Relaxed structures: MgHfTiAg

In MgHfTiAg, a fraction x of the Mg atoms was replaced by Hg. Every composition used one cell of 12 atoms with 3 of these sites, and the atoms and the lattice relaxed.

MgHfTiAg (Cmm2), relaxed in PBEsol (our DFT code):
{"group": "Cmm2", "cell": {"a": 4.315, "b": 4.331, "c": 8.069}, "sites": [["Ag", "2b", 0, 0.5, 0.7872], ["Hf", "2a", 0, 0, 0.531], ["Mg", "2a", 0, 0, 0.0137], ["Ti", "2b", 0, 0.5, 0.2902]]}

MgHfTiAg (Cmm2), relaxed in r2SCAN (our DFT code):
{"group": "Cmm2", "cell": {"a": 4.367, "b": 4.379, "c": 8.081}, "sites": [["Ag", "2b", 0, 0.5, 0.2116], ["Hf", "2a", 0, 0, 0.4687], ["Mg", "2a", 0, 0, 0.9875], ["Ti", "2b", 0, 0.5, 0.71]]}

MgHfTiAg (Cmm2), relaxed in TM (VASP):
{"group": "Cmm2", "cell": {"a": 4.325, "b": 4.339, "c": 8.065}, "sites": [["Ag", "2b", 0, 0.5, 0.212], ["Hf", "2a", 0, 0, 0.4685], ["Mg", "2a", 0, 0, 0.9855], ["Ti", "2b", 0, 0.5, 0.7118]]}

MgHfTiAg (Cmm2), relaxed in HISS+SOC (our DFT code):
{"group": "Cmm2", "cell": {"a": 4.394, "b": 4.399, "c": 8.046}, "sites": [["Ag", "2b", 0, 0.5, 0.789], ["Hf", "2a", 0, 0, 0.5282], ["Mg", "2a", 0, 0, 0.0136], ["Ti", "2b", 0, 0.5, 0.2914]]}

MgHfTiAg (Cmm2), relaxed in HSE06 (our DFT code):
{"group": "Cmm2", "cell": {"a": 4.395, "b": 4.402, "c": 8.066}, "sites": [["Ag", "2b", 0, 0.5, 0.2108], ["Hf", "2a", 0, 0, 0.4712], ["Mg", "2a", 0, 0, 0.9866], ["Ti", "2b", 0, 0.5, 0.7092]]}

Mg2HgHf3Ti3Ag3 (Cmm2), relaxed in r2SCAN (our DFT code):
{"group": "Cmm2", "cell": {"a": 4.328, "b": 13.074, "c": 8.122}, "sites": [["Ag", "2b", 0, 0.5, 0.2149], ["Ag", "4e", 0, 0.1664, 0.212], ["Hf", "2a", 0, 0, 0.4704], ["Hf", "4e", 0, 0.3332, 0.4716], ["Hg", "2a", 0, 0, 0.9579], ["Mg", "4e", 0, 0.3374, 0.9896], ["Ti", "2b", 0, 0.5, 0.714], ["Ti", "4e", 0, 0.1683, 0.7149]]}

Mg2HgHf3Ti3Ag3 (Cmm2), relaxed in TM (VASP):
{"group": "Cmm2", "cell": {"a": 4.299, "b": 12.972, "c": 8.086}, "sites": [["Ag", "2b", 0, 0.5, 0.2145], ["Ag", "4e", 0, 0.1665, 0.2123], ["Hf", "2a", 0, 0, 0.4694], ["Hf", "4e", 0, 0.3331, 0.4708], ["Hg", "2a", 0, 0, 0.9623], ["Mg", "4e", 0, 0.3367, 0.9876], ["Ti", "2b", 0, 0.5, 0.7146], ["Ti", "4e", 0, 0.168, 0.7157]]}

Mg2HgHf3Ti3Ag3 (Cmm2), relaxed in HISS+SOC (our DFT code):
{"group": "Cmm2", "cell": {"a": 4.356, "b": 13.163, "c": 8.033}, "sites": [["Ag", "2b", 0, 0.5, 0.2129], ["Ag", "4e", 0, 0.1664, 0.2098], ["Hf", "2a", 0, 0, 0.4733], ["Hf", "4e", 0, 0.3331, 0.4753], ["Hg", "2a", 0, 0, 0.9562], ["Mg", "4e", 0, 0.3384, 0.9887], ["Ti", "2b", 0, 0.5, 0.7144], ["Ti", "4e", 0, 0.168, 0.7146]]}

Mg2HgHf3Ti3Ag3 (Cmm2), relaxed in HSE06 (our DFT code):
{"group": "Cmm2", "cell": {"a": 4.362, "b": 13.183, "c": 8.068}, "sites": [["Ag", "2b", 0, 0.5, 0.2139], ["Ag", "4e", 0, 0.1667, 0.2106], ["Hf", "2a", 0, 0, 0.4728], ["Hf", "4e", 0, 0.3331, 0.4741], ["Hg", "2a", 0, 0, 0.9581], ["Mg", "4e", 0, 0.3377, 0.9887], ["Ti", "2b", 0, 0.5, 0.7138], ["Ti", "4e", 0, 0.1682, 0.714]]}

MgHg2Hf3Ti3Ag3 (Cmm2), relaxed in HSE06 (our DFT code):
{"group": "Cmm2", "cell": {"a": 4.389, "b": 13.175, "c": 8.003}, "sites": [["Ag", "2b", 0, 0.5, 0.2163], ["Ag", "4e", 0, 0.1688, 0.2109], ["Hf", "2a", 0, 0, 0.4756], ["Hf", "4e", 0, 0.3332, 0.4752], ["Hg", "4e", 0, 0.3368, 0.9619], ["Mg", "2a", 0, 0, 0.9933], ["Ti", "2b", 0, 0.5, 0.7165], ["Ti", "4e", 0, 0.1654, 0.7178]]}

HgHfTiAg (Cmm2), relaxed in PBEsol (our DFT code):
{"group": "Cmm2", "cell": {"a": 4.388, "b": 4.399, "c": 7.747}, "sites": [["Ag", "2b", 0, 0.5, 0.2154], ["Hf", "2a", 0, 0, 0.4733], ["Hg", "2a", 0, 0, 0.9675], ["Ti", "2b", 0, 0.5, 0.7216]]}

HgHfTiAg (Cmm2), relaxed in r2SCAN (our DFT code):
{"group": "Cmm2", "cell": {"a": 4.419, "b": 4.432, "c": 7.852}, "sites": [["Ag", "2b", 0, 0.5, 0.2159], ["Hf", "2a", 0, 0, 0.474], ["Hg", "2a", 0, 0, 0.9667], ["Ti", "2b", 0, 0.5, 0.7212]]}

HgHfTiAg (Cmm2), relaxed in TM (VASP):
{"group": "Cmm2", "cell": {"a": 4.394, "b": 4.404, "c": 7.801}, "sites": [["Ag", "2b", 0, 0.5, 0.2157], ["Hf", "2a", 0, 0, 0.4725], ["Hg", "2a", 0, 0, 0.9689], ["Ti", "2b", 0, 0.5, 0.7207]]}

HgHfTiAg (Cmm2), relaxed in HISS+SOC (our DFT code):
{"group": "Cmm2", "cell": {"a": 4.441, "b": 4.442, "c": 7.747}, "sites": [["Ag", "2b", 0, 0.5, 0.212], ["Hf", "2a", 0, 0, 0.4772], ["Hg", "2a", 0, 0, 0.966], ["Ti", "2b", 0, 0.5, 0.7226]]}

HgHfTiAg (Cmm2), relaxed in HSE06 (our DFT code):
{"group": "Cmm2", "cell": {"a": 4.441, "b": 4.446, "c": 7.837}, "sites": [["Ag", "2b", 0, 0.5, 0.2143], ["Hf", "2a", 0, 0, 0.4764], ["Hg", "2a", 0, 0, 0.9666], ["Ti", "2b", 0, 0.5, 0.7205]]}
